Relaxed structures: CoNiGe2

Biaxial strain was applied to CoNiGe2 in the (001) plane. Positive strain is tensile. Indices refer to the conventional cell of the ordered crystal (Pmn21). The atoms and the rest of the lattice relaxed, so that the only stress is the imposed one.

CoNiGe2 (Pmn21), -2% biaxial strain in the (001) plane, relaxed in PBE (VASP):
{"group": "Pmn2_1", "cell": {"a": 3.338, "b": 5.211, "c": 6.09}, "sites": [["Co", "2a", 0, 0.7533, 0.8002], ["Ge", "2a", 0, 0.4413, 0.0779], ["Ge", "2a", 0, 0.947, 0.4233], ["Ni", "2a", 0, 0.255, 0.6986]]}

CoNiGe2 (Pmn21), -1% biaxial strain in the (001) plane, relaxed in PBE (VASP):
{"group": "Pmn2_1", "cell": {"a": 3.372, "b": 5.265, "c": 6.02}, "sites": [["Co", "2a", 0, 0.7538, 0.8019], ["Ge", "2a", 0, 0.4406, 0.08], ["Ge", "2a", 0, 0.946, 0.4213], ["Ni", "2a", 0, 0.2556, 0.6968]]}

CoNiGe2 (Pmn21), +1% biaxial strain in the (001) plane, relaxed in PBE (VASP):
{"group": "Pmn2_1", "cell": {"a": 3.44, "b": 5.371, "c": 5.89}, "sites": [["Co", "2a", 0, 0.7546, 0.8045], ["Ge", "2a", 0, 0.4402, 0.0844], ["Ge", "2a", 0, 0.9446, 0.4172], ["Ni", "2a", 0, 0.2565, 0.6939]]}

CoNiGe2 (Pmn21), +2% biaxial strain in the (001) plane, relaxed in PBE (VASP):
{"group": "Pmn2_1", "cell": {"a": 3.474, "b": 5.424, "c": 5.828}, "sites": [["Co", "2a", 0, 0.7548, 0.8054], ["Ge", "2a", 0, 0.4403, 0.0865], ["Ge", "2a", 0, 0.9443, 0.4152], ["Ni", "2a", 0, 0.2568, 0.6929]]}

CoNiGe2 (Pmn21), +2% biaxial strain in the (001) plane, other dimensions held, relaxed in PBE (VASP):
{"group": "Pmn2_1", "cell": {"a": 3.474, "b": 5.424, "c": 5.954}, "sites": [["Co", "2a", 0, 0.7533, 0.8029], ["Ge", "2a", 0, 0.4418, 0.0841], ["Ge", "2a", 0, 0.9465, 0.4176], ["Ni", "2a", 0, 0.2553, 0.6953]]}
